Relaxed structures: Ti2Mo4Si5

One point defect at a time was put into Ti2Mo4Si5: Ti-on-Si antisite (next to 4 Mo, 2 Si and 4 Ti); Mo vacancy (8-fold site). The perfect cell has 44 atoms. Its lattice was held, and the atoms relaxed.

Ti2Mo4Si5 (C2/c), relaxed in r2SCAN:
{"group": "C2/c", "cell": {"a": 9.219, "b": 16.345, "c": 5.037, "beta": 123.12}, "sites": [["Mo", "4e", 0, 0.308, 0.75], ["Mo", "4e", 0, 0.308, 0.25], ["Mo", "8f", 0.2498, 0.4366, 0.2499], ["Si", "4e", 0, 0, 0.75], ["Si", "8f", 0.0823, 0.4371, 0.5823], ["Si", "8f", 0.2053, 0.2124, 0.7053], ["Ti", "8f", 0.1153, 0.1418, 0.1153]]}

Ti2Mo4Si5 (started in C2/c), relaxed in PBEsol (doubtful: it relaxed to a cell whose proportions differ from the given one's by over 8%):
{"group": "Ibam", "cell": {"a": 7.678, "b": 16.299, "c": 5.015}, "sites": [["Mo", "8g", 0, 0.3082, 0.25], ["Mo", "8j", 0.2493, 0.4365, 0], ["Si", "4a", 0, 0, 0.25], ["Si", "8j", 0.0841, 0.4369, 0.5], ["Si", "8j", 0.2045, 0.2124, 0.5], ["Ti", "8j", 0.115, 0.1421, 0]]}

Ti2Mo4Si5 (started in C2/c), relaxed in r2SCAN+SOC:
{"group": "Ibam", "cell": {"a": 7.721, "b": 16.346, "c": 5.036}, "sites": [["Mo", "8g", 0, 0.308, 0.25], ["Mo", "8j", 0.2498, 0.4367, 0.5], ["Si", "4a", 0, 0, 0.25], ["Si", "8j", 0.0824, 0.4371, 0], ["Si", "8j", 0.2053, 0.2123, 0], ["Ti", "8j", 0.1155, 0.1419, 0.5]]}

A neutral Ti-on-Si antisite (next to 4 Mo, 2 Si and 4 Ti) in Ti2Mo4Si5 (C2/c), 44-atom cell, relaxed in r2SCAN:
44
Lattice="-7.7212 0 -5.0365 -7.7212 0 5.0365 -3.8606 8.1726 -2.5183" pbc="T T T"
Ti -8.611 2.328 -5.054
Ti -12.483 5.804 -5.077
Mo -9.637 7.121 -5.104
Si -10.005 4.692 -5.036
Si -7.721 0 -3.81
Mo -11.582 3.126 -3.777
Mo -7.729 5.041 -3.779
Mo -9.666 1.046 -2.587
Ti -6.817 2.363 -2.563
Si -12.225 1.025 -2.49
Si -4.52 1.025 -2.509
Si -9.289 3.466 -2.513
Si -13.159 4.692 -2.519
Si -5.441 4.706 -2.532
Ti -10.68 5.804 -2.478
Mo -13.526 7.121 -2.45
Si -8.379 7.144 -2.532
Mo -5.806 7.133 -2.546
Si -16.087 7.15 -2.545
Ti -7.721 0 -1.259
Mo -11.562 3.131 -1.258
Mo -3.881 3.131 -1.26
Mo -15.442 5.05 -1.259
Mo -7.721 5.051 -1.259
Mo -13.495 1.046 -0.025
Si -10.923 1.025 -0.009
Si -3.218 1.025 -0.028
Ti -8.625 2.363 0.045
Si -13.854 3.481 -0.011
Si -6.153 3.466 -0.005
Si -10.002 4.706 0.014
Ti -12.472 5.849 0.016
Mo -9.637 7.133 0.028
Si -7.063 7.144 0.014
Si -14.797 7.15 0.026
Mo -5.776 1.046 0.069
Si -7.721 0 1.292
Mo -11.582 3.121 1.259
Mo -7.713 5.041 1.261
Mo -9.668 1.046 2.544
Ti -6.831 2.328 2.536
Si -9.31 3.481 2.529
Ti -10.692 5.849 2.502
Si -7.721 0.003 3.777

A neutral Ti-on-Si antisite (next to 4 Mo, 2 Si and 4 Ti) in Ti2Mo4Si5 (C2/c), 44-atom cell, relaxed in PBEsol (doubtful: it relaxed to a cell whose proportions differ from the given one's by over 8%):
44
Lattice="-7.6777 0 -5.0155 -7.6777 0 5.0155 -3.8388 8.1494 -2.5077" pbc="T T T"
Ti -12.408 5.79 -5.053
Mo -9.581 7.097 -5.079
Ti -8.56 2.326 -5.033
Si -9.954 4.677 -5.016
Si -7.677 0 -3.791
Mo -11.517 3.115 -3.762
Mo -7.686 5.032 -3.764
Ti -11.517 8.149 -3.762
Mo -9.613 1.046 -2.572
Si -12.168 1.026 -2.483
Si -4.508 1.026 -2.501
Ti -6.784 2.356 -2.549
Si -9.233 3.459 -2.503
Si -13.079 4.677 -2.508
Si -5.405 4.691 -2.521
Ti -10.625 5.79 -2.47
Si -16.009 7.126 -2.531
Si -8.345 7.12 -2.519
Mo -5.777 7.11 -2.533
Mo -13.452 7.097 -2.444
Mo -11.497 3.117 -1.252
Mo -3.858 3.117 -1.256
Mo -15.355 5.037 -1.254
Mo -7.678 5.038 -1.254
Mo -13.415 1.045 -0.023
Si -10.848 1.026 -0.007
Si -3.187 1.026 -0.024
Ti -8.571 2.356 0.041
Si -13.782 3.471 -0.01
Si -6.122 3.459 -0.005
Si -9.95 4.691 0.013
Ti -12.398 5.827 0.016
Si -14.702 7.126 0.023
Mo -9.578 7.11 0.025
Si -7.01 7.12 0.011
Mo -5.743 1.046 0.065
Si -7.678 0 1.283
Mo -11.517 3.111 1.254
Mo -7.669 5.032 1.256
Mo -9.618 1.045 2.531
Ti -6.795 2.326 2.525
Si -9.251 3.471 2.517
Ti -10.635 5.827 2.492
Si -7.678 0.003 3.762

A neutral Ti-on-Si antisite (next to 4 Mo, 2 Si and 4 Ti) in Ti2Mo4Si5 (C2/c), 44-atom cell, relaxed in r2SCAN+SOC:
44
Lattice="-7.7213 0 -5.0364 -7.7213 0 5.0364 -3.8606 8.1731 -2.5182" pbc="T T T"
Ti -8.612 2.329 -5.054
Ti -12.484 5.804 -5.076
Mo -9.636 7.121 -5.104
Si -10.006 4.692 -5.036
Si -7.721 0 -3.81
Mo -11.582 3.127 -3.777
Mo -7.73 5.042 -3.779
Mo -9.667 1.046 -2.587
Ti -6.817 2.364 -2.563
Si -12.225 1.025 -2.49
Si -4.52 1.026 -2.509
Si -9.289 3.466 -2.513
Si -13.158 4.692 -2.519
Si -5.44 4.706 -2.532
Ti -10.68 5.804 -2.478
Mo -13.528 7.121 -2.45
Si -8.38 7.145 -2.532
Mo -5.806 7.133 -2.546
Si -16.088 7.151 -2.544
Ti -7.721 0 -1.259
Mo -11.562 3.131 -1.258
Mo -3.881 3.131 -1.26
Mo -15.443 5.05 -1.259
Mo -7.721 5.051 -1.259
Mo -13.495 1.045 -0.026
Si -10.922 1.026 -0.009
Si -3.217 1.025 -0.028
Ti -8.626 2.364 0.045
Si -13.855 3.481 -0.011
Si -6.154 3.466 -0.005
Si -10.002 4.706 0.014
Ti -12.472 5.849 0.016
Mo -9.636 7.133 0.027
Si -7.063 7.145 0.013
Si -14.797 7.151 0.026
Mo -5.775 1.046 0.069
Si -7.722 0 1.291
Mo -11.582 3.121 1.259
Mo -7.713 5.042 1.261
Mo -9.669 1.045 2.544
Ti -6.831 2.329 2.536
Si -9.309 3.481 2.529
Ti -10.691 5.849 2.502
Si -7.721 0.003 3.777

A neutral Mo vacancy (8-fold site) in Ti2Mo4Si5 (C2/c), 44-atom cell, relaxed in r2SCAN:
43
Lattice="-7.7212 0 -5.0365 -7.7212 0 5.0365 -3.8606 8.1726 -2.5183" pbc="T T T"
Mo -9.663 7.138 -5.065
Ti -8.64 2.308 -5.047
Si -9.99 4.694 -5.034
Ti -12.476 5.852 -4.988
Si -7.72 0.006 -3.779
Mo -11.582 3.132 -3.777
Mo -7.708 5.057 -3.671
Ti -6.822 2.335 -2.564
Ti -10.687 5.852 -2.567
Si -12.181 1.014 -2.483
Mo -9.649 1.036 -2.528
Si -4.501 1.023 -2.516
Si -9.266 3.513 -2.505
Si -13.173 4.694 -2.52
Si -5.497 4.706 -2.513
Si -16.076 7.127 -2.531
Mo -13.5 7.138 -2.49
Mo -5.802 7.148 -2.521
Si -8.369 7.037 -2.312
Si -7.721 0.008 -1.259
Mo -11.515 3.158 -1.259
Mo -3.927 3.158 -1.26
Mo -15.442 5.022 -1.259
Si -7.073 7.037 -0.206
Si -10.941 1.023 -0.002
Mo -5.793 1.036 0.01
Si -3.261 1.014 -0.035
Mo -13.501 1.05 -0.014
Ti -8.621 2.335 0.046
Si -13.855 3.492 0.008
Si -6.176 3.513 -0.014
Si -9.945 4.706 -0.005
Ti -12.435 5.857 -0.017
Si -14.809 7.127 0.013
Mo -9.64 7.148 0.003
Mo -7.735 5.057 1.152
Si -7.722 0.006 1.261
Mo -11.582 3.15 1.259
Mo -9.663 1.05 2.532
Ti -6.803 2.308 2.529
Si -9.309 3.492 2.51
Ti -10.728 5.857 2.535
Si -7.721 0.003 3.777

A neutral Mo vacancy (8-fold site) in Ti2Mo4Si5 (C2/c), 44-atom cell, relaxed in PBEsol (doubtful: it relaxed to a cell whose proportions differ from the given one's by over 8%):
43
Lattice="-7.6777 0 -5.0155 -7.6777 0 5.0155 -3.8388 8.1494 -2.5077" pbc="T T T"
Ti -8.59 2.308 -5.024
Si -9.935 4.679 -5.01
Ti -12.396 5.833 -4.967
Mo -9.603 7.113 -5.04
Si -7.678 0.005 -3.764
Mo -11.517 3.12 -3.762
Mo -7.662 5.043 -3.654
Ti -10.637 5.833 -2.556
Si -12.127 1.015 -2.475
Mo -9.601 1.036 -2.517
Si -4.488 1.025 -2.51
Ti -6.787 2.329 -2.55
Si -9.207 3.507 -2.477
Si -13.098 4.679 -2.513
Si -5.467 4.691 -2.481
Si -15.998 7.103 -2.529
Mo -13.43 7.113 -2.483
Mo -5.773 7.123 -2.517
Si -8.335 7.009 -2.306
Si -7.678 0.009 -1.254
Mo -11.459 3.144 -1.253
Mo -3.897 3.144 -1.255
Mo -15.355 5.017 -1.254
Si -7.02 7.009 -0.202
Si -10.867 1.025 0.002
Mo -5.754 1.036 0.009
Si -3.228 1.015 -0.032
Mo -13.42 1.05 -0.009
Ti -8.569 2.329 0.042
Si -13.787 3.483 0.009
Si -6.148 3.507 -0.03
Si -9.889 4.691 -0.027
Ti -12.36 5.836 -0.015
Si -14.712 7.103 0.022
Mo -9.583 7.123 0.009
Mo -7.693 5.043 1.147
Si -7.678 0.005 1.256
Mo -11.517 3.145 1.254
Mo -9.613 1.05 2.517
Ti -6.766 2.308 2.516
Si -9.246 3.483 2.498
Ti -10.673 5.836 2.523
Si -7.678 0.006 3.762

A neutral Mo vacancy (8-fold site) in Ti2Mo4Si5 (C2/c), 44-atom cell, relaxed in r2SCAN+SOC:
43
Lattice="-7.7213 0 -5.0364 -7.7213 0 5.0364 -3.8606 8.1731 -2.5182" pbc="T T T"
Mo -9.663 7.138 -5.065
Ti -8.64 2.308 -5.047
Si -9.99 4.694 -5.034
Ti -12.476 5.852 -4.989
Si -7.72 0.006 -3.779
Mo -11.582 3.131 -3.777
Mo -7.708 5.058 -3.67
Ti -6.821 2.336 -2.563
Ti -10.688 5.852 -2.566
Si -12.182 1.014 -2.483
Mo -9.65 1.036 -2.527
Si -4.502 1.023 -2.515
Si -9.266 3.512 -2.505
Si -13.173 4.694 -2.521
Si -5.496 4.707 -2.513
Si -16.076 7.127 -2.532
Mo -13.501 7.138 -2.489
Mo -5.802 7.149 -2.521
Si -8.37 7.037 -2.311
Si -7.721 0.008 -1.259
Mo -11.516 3.159 -1.259
Mo -3.927 3.159 -1.26
Mo -15.443 5.024 -1.259
Si -7.073 7.037 -0.207
Mo -13.5 1.05 -0.014
Si -10.94 1.023 -0.003
Mo -5.792 1.036 0.009
Si -3.261 1.014 -0.035
Ti -8.621 2.336 0.045
Si -13.857 3.492 0.008
Si -6.176 3.512 -0.013
Si -9.946 4.707 -0.005
Ti -12.436 5.857 -0.017
Si -14.809 7.127 0.014
Mo -9.64 7.149 0.003
Mo -7.734 5.058 1.152
Si -7.722 0.006 1.261
Mo -11.582 3.15 1.259
Mo -9.664 1.05 2.532
Ti -6.802 2.308 2.529
Si -9.307 3.492 2.51
Ti -10.728 5.857 2.535
Si -7.721 0.004 3.777
